Relaxed structures: InAlTe3

Sheets with different numbers of (0001) layers were taken from layered InAlTe3, stacked as in the bulk. Each sheet stands free in vacuum, and its atoms and in-plane lattice relaxed.

InAlTe3 (R3m), relaxed in r2SCAN+D3(BJ) (our DFT code):
{"group": "R3m", "cell": {"a": 4.123, "c": 29.578}, "sites": [["Al", "3a", 0, 0, 0.3988], ["In", "3a", 0, 0, 0.6021], ["Te", "3a", 0, 0, 0.005], ["Te", "3a", 0, 0, 0.2168], ["Te", "3a", 0, 0, 0.7773]]}

InAlTe3 (R3m), relaxed in rVV10 (our DFT code):
{"group": "R3m", "cell": {"a": 4.227, "c": 29.201}, "sites": [["Al", "3a", 0, 0, 0.4002], ["In", "3a", 0, 0, 0.6004], ["Te", "3a", 0, 0, 0.0059], ["Te", "3a", 0, 0, 0.2131], ["Te", "3a", 0, 0, 0.7803]]}

InAlTe3 (R3m), relaxed in vdW-DF3-opt1 (Quantum ESPRESSO):
{"group": "R3m", "cell": {"a": 4.149, "c": 28.515}, "sites": [["Al", "3a", 0, 0, 0.6], ["In", "3a", 0, 0, 0.3995], ["Te", "3a", 0, 0, 0.2186], ["Te", "3a", 0, 0, 0.7877], ["Te", "3a", 0, 0, 0.9943]]}

InAlTe3 (R3m), relaxed in optB88-vdW (CP2K):
{"group": "R3m", "cell": {"a": 4.211, "c": 29.701}, "sites": [["Al", "3a", 0, 0, 0.6004], ["In", "3a", 0, 0, 0.3988], ["Te", "3a", 0, 0, 0.2213], ["Te", "3a", 0, 0, 0.7851], ["Te", "3a", 0, 0, 0.9944]]}

A sheet of InAlTe3 (R3m), 1 layer, unstable to distortion according to a learned potential, relaxed in r2SCAN+D3(BJ) (our DFT code):
5
Lattice="4.093 0 0 -2.0465 3.5447 0 0 0 19.8285" pbc="T T F"
Te 0 2.363 6.51
Al 2.047 1.182 7.844
Te 0 0 9.694
In 0 2.363 11.733
Te 2.047 1.182 13.313

A sheet of InAlTe3 (R3m), 1 layer, unstable to distortion according to a learned potential, relaxed in rVV10 (our DFT code):
5
Lattice="4.1513 0 0 -2.0757 3.5952 0 0 0 19.8285" pbc="T T F"
Te 0 2.397 6.432
Al 2.076 1.198 7.79
Te 0 0 9.688
In 0 2.397 11.767
Te 2.076 1.198 13.418

A sheet of InAlTe3 (R3m), 1 layer, unstable to distortion according to a learned potential, relaxed in vdW-DF3-opt1 (Quantum ESPRESSO):
5
Lattice="4.0728 0 0 -2.0364 3.5271 0 0 0 19.8285" pbc="T T F"
Te 0 2.351 6.481
Al 2.036 1.176 7.846
Te 0 0 9.693
In 0 2.351 11.72
Te 2.036 1.176 13.355

A sheet of InAlTe3 (R3m), 1 layer, unstable to distortion according to a learned potential, relaxed in optB88-vdW (CP2K):
5
Lattice="4.1476 0 0 -2.0738 3.592 0 0 0 19.8285" pbc="T T F"
Te 0 2.395 6.435
Al 2.074 1.197 7.791
Te 0 0 9.689
In 0 2.395 11.766
Te 2.074 1.197 13.413

A sheet of InAlTe3 (R3m), 2 layers, relaxed in r2SCAN+D3(BJ) (our DFT code):
10
Lattice="4.0983 0 0 -2.0491 3.5492 0 0 0 29.56" pbc="T T F"
Te 0 2.366 6.351
Al 2.049 1.183 7.684
Te 0 0 9.527
In 0 2.366 11.57
Te 2.049 1.183 13.142
Te 0 0 16.413
Al 0 2.366 17.755
Te 2.049 1.183 19.579
In 0 0 21.628
Te 0 2.366 23.197

A sheet of InAlTe3 (R3m), 2 layers, relaxed in rVV10 (our DFT code):
10
Lattice="4.2027 0 0 -2.1014 3.6397 0 0 0 29.56" pbc="T T F"
Te 0 2.426 6.46
Al 2.101 1.213 7.8
Te 0 0 9.671
In 0 2.426 11.736
Te 2.101 1.213 13.341
Te 0 0 16.227
Al 0 2.426 17.604
Te 2.101 1.213 19.385
In 0 0 21.528
Te 0 2.426 23.094

A sheet of InAlTe3 (R3m), 2 layers, relaxed in vdW-DF3-opt1 (Quantum ESPRESSO):
10
Lattice="4.1304 0 0 -2.0652 3.577 0 0 0 29.56" pbc="T T F"
Te 0 2.385 6.665
Al 2.065 1.192 8.005
Te 0 0 9.83
In 0 2.385 11.828
Te 2.065 1.192 13.425
Te 0 0 16.13
Al 0 2.385 17.517
Te 2.065 1.192 19.239
In 0 0 21.332
Te 0 2.385 22.876

A sheet of InAlTe3 (R3m), 2 layers, relaxed in optB88-vdW (CP2K):
10
Lattice="4.1715 0 0 -2.0858 3.6126 0 0 0 29.56" pbc="T T F"
Te 0 2.408 6.258
Al 2.086 1.204 7.607
Te 0 0 9.489
In 0 2.408 11.574
Te 2.086 1.204 13.191
Te 0 0 16.384
Al 0 2.408 17.748
Te 2.086 1.204 19.595
In 0 0 21.695
Te 0 2.408 23.305
